Relaxed structures: Ta3NbP4

One point defect at a time was put into Ta3NbP4: P vacancy (next to 2 Nb and 4 Ta); P vacancy (next to 1 Nb and 5 Ta); Nb vacancy. The perfect cell has 32 atoms. Its lattice was held, and the atoms relaxed.

Ta3NbP4 (Imm2), relaxed in PBEsol:
{"group": "Imm2", "cell": {"a": 3.284, "b": 13.276, "c": 5.688}, "sites": [["Nb", "2b", 0, 0.5, 0.3339], ["P", "4d", 0, 0.1251, 0.0001], ["P", "4d", 0, 0.3751, 0.9999], ["Ta", "2a", 0, 0, 0.3327], ["Ta", "4d", 0, 0.2501, 0.3333]]}

A neutral P vacancy (next to 2 Nb and 4 Ta) in Ta3NbP4 (Imm2), 32-atom cell, relaxed in r2SCAN:
31
Lattice="-6.6401 0 0 -3.32 0 5.7514 3.32 13.274 0" pbc="T T T"
P -3.32 1.608 0.005
P -3.32 11.61 0.002
Ta -3.32 0.014 1.935
Ta -6.64 3.328 1.918
Ta -3.32 3.31 1.912
Nb -3.32 6.628 1.921
Nb 0 6.646 1.912
Ta -3.32 9.956 1.913
Ta 0 9.95 1.925
Ta -3.32 13.27 1.912
P -4.977 1.65 2.882
P -1.663 1.65 2.882
P -4.98 4.973 2.882
P -1.66 4.973 2.882
P -4.987 8.311 2.878
P -1.654 8.311 2.878
P -4.98 11.615 2.871
P -1.66 11.615 2.871
Nb -8.307 0.006 4.794
Nb -4.973 0.006 4.794
Ta -8.293 3.31 4.799
Ta -4.987 3.31 4.799
Ta -4.973 6.646 4.791
Ta -1.667 6.646 4.791
Ta -4.994 9.945 4.782
Ta -1.646 9.945 4.782
P -3.32 1.654 5.748
P -6.64 4.978 5.747
P -3.32 4.978 5.746
P -6.64 8.303 5.741
P -3.32 8.353 5.746

A neutral P vacancy (next to 2 Nb and 4 Ta) in Ta3NbP4 (Imm2), 32-atom cell, relaxed in PBEsol:
31
Lattice="-6.5678 0 0 -3.2839 0 5.6882 3.2839 13.2757 0" pbc="T T T"
P -3.284 1.616 0.002
Ta -3.284 0.006 1.902
Ta -6.568 3.323 1.897
Ta -3.284 3.311 1.891
Nb -3.284 6.634 1.9
Nb 0 6.647 1.893
Ta -3.284 9.957 1.892
Ta 0 9.958 1.894
Ta -3.284 13.273 1.891
P -4.926 4.976 2.847
P -1.642 4.976 2.847
P -4.934 8.313 2.846
P -1.634 8.313 2.846
P -4.926 11.617 2.843
P -1.642 11.617 2.843
P -4.921 1.645 2.851
P -1.647 1.645 2.851
Nb -8.21 0.002 4.745
Nb -4.925 0.002 4.745
Ta -8.204 3.311 4.745
Ta -4.932 3.311 4.745
Ta -4.92 6.647 4.739
Ta -1.648 6.647 4.739
Ta -4.929 9.953 4.737
Ta -1.639 9.953 4.737
P -3.284 1.649 5.681
P -6.568 4.981 5.686
P -3.284 4.979 5.685
P -6.568 8.306 5.678
P -3.284 8.339 5.686
P -6.568 11.614 5.688

A neutral P vacancy (next to 1 Nb and 5 Ta) in Ta3NbP4 (Imm2), 32-atom cell, relaxed in r2SCAN:
31
Lattice="-6.6401 0 0 -3.32 0 5.7514 3.32 13.274 0" pbc="T T T"
P -3.313 1.654 0.001
P -0.007 1.654 0.001
P -3.319 4.978 0.001
P -0.001 4.978 0.001
P -3.325 8.305 0.004
P 0.005 8.305 0.004
P -3.319 11.61 0.005
P -0.001 11.61 0.005
Ta -6.656 0.013 1.901
Ta -3.304 0.013 1.901
Ta -6.633 3.31 1.919
Ta -3.327 3.31 1.919
Nb -3.313 6.646 1.927
Nb -0.007 6.646 1.927
Ta -3.33 9.947 1.913
Ta 0.01 9.947 1.913
P -4.98 1.601 2.871
P -1.66 1.654 2.866
P -4.98 4.974 2.874
P -1.66 4.973 2.874
P -4.98 8.309 2.874
P -1.66 8.357 2.882
P -4.98 11.615 2.873
Nb -4.98 0.004 4.803
Ta -8.3 3.327 4.792
Ta -4.98 3.311 4.782
Ta -4.98 6.628 4.789
Ta -1.66 6.645 4.782
Ta -1.66 9.942 4.815
Ta -4.98 9.957 4.795
Nb -4.98 13.27 4.796

A neutral P vacancy (next to 1 Nb and 5 Ta) in Ta3NbP4 (Imm2), 32-atom cell, relaxed in PBEsol:
31
Lattice="-6.5678 0 0 -3.2839 0 5.6882 3.2839 13.2757 0" pbc="T T T"
P -3.275 1.648 0.001
P -0.009 1.648 0.001
P -3.283 4.98 0.002
P 0 4.98 0.002
P -3.291 8.309 0.006
P 0.007 8.309 0.006
P -3.283 11.615 0.002
P -0.001 11.615 0.002
Ta -6.573 0.005 1.887
Ta -3.278 0.005 1.887
Ta -6.562 3.31 1.898
Ta -3.29 3.31 1.898
Nb -3.278 6.647 1.904
Nb -0.006 6.647 1.904
Ta -3.284 9.955 1.897
Ta 0 9.955 1.897
P -4.926 1.613 2.843
P -1.642 1.649 2.835
P -4.926 4.978 2.842
P -1.642 4.976 2.842
P -4.926 8.31 2.838
P -1.642 8.342 2.847
P -4.926 11.617 2.843
Nb -4.926 0 4.742
Ta -8.21 3.323 4.74
Ta -4.926 3.312 4.732
Ta -4.926 6.634 4.737
Ta -1.642 6.646 4.731
Ta -4.926 9.957 4.742
Ta -1.642 9.951 4.748
Nb -4.926 13.272 4.743

A neutral Nb vacancy in Ta3NbP4 (Imm2), 32-atom cell, relaxed in r2SCAN:
{"group": "Fmm2", "cell": {"a": 6.64, "b": 26.548, "c": 11.503}, "sites": [["Nb", "4a", 0, 0, 0.1731], ["Nb", "8b", 0.25, 0.25, 0.4171], ["P", "8c", 0, 0.0599, 0.9995], ["P", "8c", 0, 0.0638, 0.5021], ["P", "8c", 0, 0.1872, 0.4995], ["P", "8c", 0, 0.1877, 0.0004], ["P", "16e", 0.2466, 0.064, 0.7493], ["P", "16e", 0.2487, 0.1874, 0.2501], ["Ta", "8c", 0, 0.124, 0.1671], ["Ta", "8c", 0, 0.1245, 0.6666], ["Ta", "8c", 0, 0.25, 0.1662], ["Ta", "8d", 0.2395, 0, 0.4128], ["Ta", "16e", 0.2494, 0.1242, 0.4166]]}

A neutral Nb vacancy in Ta3NbP4 (Imm2), 32-atom cell, relaxed in PBEsol:
{"group": "Fmm2", "cell": {"a": 6.568, "b": 26.551, "c": 11.376}, "sites": [["Nb", "4a", 0, 0, 0.1722], ["Nb", "8b", 0.25, 0.25, 0.4171], ["P", "8c", 0, 0.0601, 0.9997], ["P", "8c", 0, 0.0632, 0.5037], ["P", "8c", 0, 0.1873, 0.4992], ["P", "8c", 0, 0.1876, 0.0003], ["P", "16e", 0.2445, 0.0634, 0.7484], ["P", "16e", 0.2483, 0.1874, 0.2503], ["Ta", "8c", 0, 0.1238, 0.1673], ["Ta", "8c", 0, 0.125, 0.6666], ["Ta", "8c", 0, 0.25, 0.1662], ["Ta", "8d", 0.241, 0, 0.4134], ["Ta", "16e", 0.2491, 0.1239, 0.4164]]}
